Relaxed structures: Sn2BiNbO6

A uniaxial stress strained Sn2BiNbO6 along [11-20]. Positive strain is tensile. Indices refer to the conventional cell of the ordered crystal (R3). The atoms and the rest of the lattice relaxed, so that the only stress is the imposed one.

Sn2BiNbO6 (R3), relaxed in rev-vdW-DF2 (VASP):
{"group": "R3", "cell": {"a": 5.606, "c": 19.61}, "sites": [["Bi", "3a", 0, 0, 0.6654], ["Nb", "3a", 0, 0, 0.3347], ["O", "9b", 0.0468, 0.3597, 0.9422], ["O", "9b", 0.0485, 0.6882, 0.0573], ["Sn", "3a", 0, 0, 0.113], ["Sn", "3a", 0, 0, 0.8883]]}

Sn2BiNbO6 (R3), +1.5% uniaxial strain along [11-20], relaxed in r2SCAN+rVV10 (VASP):
10
Lattice="-2.8171 -4.7797 0.0027 -2.8166 4.7795 0.0128 2.8348 1.5867 -6.5358" pbc="T T T"
O -1.653 0.085 -5.391
O 0.953 1.386 -5.408
O -2.022 3.284 -5.402
Sn -2.796 1.584 -4.349
Sn -0.001 0 -2.203
O -1.177 -1.452 -1.116
O -3.782 -0.247 -1.092
O -0.721 1.695 -1.097
Nb -2.816 -1.596 -0.002
Bi -2.815 1.605 -0.005

Sn2BiNbO6 (R3), +1.5% uniaxial strain along [11-20], relaxed in rev-vdW-DF2 (VASP):
10
Lattice="-2.8453 -4.8296 0.0001 -2.8449 4.8294 0.0123 2.8596 1.6017 -6.4855" pbc="T T T"
Bi 0.016 3.222 -6.446
O 0.948 1.379 -5.355
O -2.061 3.333 -5.351
O -1.653 0.087 -5.34
Sn -2.829 1.599 -4.299
Sn 0 0.002 -2.199
O -1.187 -1.509 -1.129
O -3.778 -0.228 -1.108
O -0.766 1.735 -1.11
Nb -2.844 -1.612 -0.027

Sn2BiNbO6 (R3), +3% uniaxial strain along [11-20], relaxed in r2SCAN+rVV10 (VASP):
10
Lattice="-2.8581 -4.7551 0.0048 -2.8568 4.7549 0.0219 2.8901 1.5749 -6.4934" pbc="T T T"
O 0.984 1.378 -5.369
O -2.027 3.259 -5.36
O -1.643 0.08 -5.338
Sn -2.82 1.571 -4.311
Sn 0 0 -2.187
O -1.218 -1.448 -1.12
O -3.835 -0.238 -1.077
O -0.749 1.681 -1.084
Nb -2.854 -1.59 -0.005
Bi -2.852 1.607 0.011

Sn2BiNbO6 (R3), +3% uniaxial strain along [11-20], relaxed in rev-vdW-DF2 (VASP):
10
Lattice="-2.887 -4.8071 -0.0033 -2.8851 4.8065 0.0177 2.9053 1.5894 -6.4179" pbc="T T T"
Bi 0.024 3.211 -6.367
O -1.654 0.079 -5.268
O 0.964 1.371 -5.291
O -2.077 3.306 -5.292
Sn -2.866 1.584 -4.247
Sn 0.002 0.003 -2.184
O -1.226 -1.505 -1.133
O -3.827 -0.22 -1.1
O -0.792 1.722 -1.1
Nb -2.882 -1.607 -0.035

Sn2BiNbO6 (R3), +4.5% uniaxial strain along [11-20], relaxed in r2SCAN+rVV10 (VASP):
10
Lattice="-2.9012 -4.7321 0.0064 -2.8986 4.7309 0.0288 2.941 1.5646 -6.4399" pbc="T T T"
Bi 0.053 3.171 -6.412
O -1.642 0.074 -5.275
O 1.003 1.375 -5.317
O -2.04 3.235 -5.311
Sn -2.851 1.558 -4.266
Sn 0.001 -0.001 -2.171
O -1.262 -1.444 -1.124
O -3.888 -0.232 -1.064
O -0.775 1.665 -1.073
Nb -2.893 -1.585 -0.011

Sn2BiNbO6 (R3), +4.5% uniaxial strain along [11-20], relaxed in rev-vdW-DF2 (VASP):
10
Lattice="-2.9303 -4.7865 -0.0029 -2.9276 4.7853 0.0255 2.9568 1.5782 -6.3287" pbc="T T T"
Bi 0.037 3.199 -6.259
O -1.652 0.072 -5.169
O 0.979 1.366 -5.201
O -2.089 3.281 -5.207
Sn -2.897 1.57 -4.169
Sn 0.002 0.004 -2.168
O -1.27 -1.502 -1.135
O -3.875 -0.214 -1.089
O -0.819 1.71 -1.089
Nb -2.922 -1.602 -0.044

Sn2BiNbO6 (R3), +4.5% uniaxial strain along [11-20], other dimensions held, relaxed in r2SCAN+rVV10 (VASP):
10
Lattice="-2.9003 -4.8071 0 -2.9003 4.8071 0 2.9003 1.6024 -6.5705" pbc="T T T"
Bi 0.008 3.224 -6.563
O 0.951 1.401 -5.466
O -2.103 3.308 -5.482
O -1.697 0.095 -5.448
Sn -2.9 1.601 -4.45
Sn 0.006 -0.001 -2.144
O -1.233 -1.481 -1.111
O -3.865 -0.235 -1.088
O -0.774 1.704 -1.083
Nb -2.895 -1.605 -0.018

Sn2BiNbO6 (R3), +4.5% uniaxial strain along [11-20], other dimensions held, relaxed in rev-vdW-DF2 (VASP):
10
Lattice="-2.9294 -4.8553 0 -2.9294 4.8553 0 2.9294 1.6184 -6.5364" pbc="T T T"
Bi 0.006 3.255 -6.502
O -1.697 0.091 -5.409
O 0.941 1.402 -5.424
O -2.127 3.356 -5.444
Sn -2.929 1.617 -4.417
Sn 0.004 0.002 -2.14
O -1.247 -1.527 -1.119
O -3.866 -0.225 -1.102
O -0.807 1.741 -1.094
Nb -2.924 -1.62 -0.032
